Relaxed structures: MoPdNi2Ge2

In MoPdNi2Ge2, every Mo atom was replaced by Ti, V, Ta or W. Each began in the structure of MoPdNi2Ge2, and the atoms and the lattice relaxed within its symmetry.

TiPdNi2Ge2 (P4mm), relaxed in r2SCAN:
{"group": "P4mm", "cell": {"a": 3.658, "c": 6.206}, "sites": [["Ge", "1a", 0, 0, 0.7502], ["Ge", "1b", 0.5, 0.5, 0.2475], ["Ni", "2c", 0, 0.5, 0.9962], ["Pd", "1a", 0, 0, 0.3483], ["Ti", "1b", 0.5, 0.5, 0.6616]]}

TiPdNi2Ge2 (P4mm), relaxed in PBEsol:
{"group": "P4mm", "cell": {"a": 3.626, "c": 6.207}, "sites": [["Ge", "1a", 0, 0, 0.7498], ["Ge", "1b", 0.5, 0.5, 0.2479], ["Ni", "2c", 0, 0.5, 0.9961], ["Pd", "1a", 0, 0, 0.35], ["Ti", "1b", 0.5, 0.5, 0.6601]]}

TaPdNi2Ge2 (P4mm), spin-polarized, relaxed in PBEsol:
{"group": "P4mm", "cell": {"a": 3.634, "c": 6.255}, "sites": [["Ge", "1a", 0, 0, 0.7511], ["Ge", "1b", 0.5, 0.5, 0.2454], ["Ni", "2c", 0, 0.5, 0.9975], ["Pd", "1a", 0, 0, 0.3515], ["Ta", "1b", 0.5, 0.5, 0.657]]}
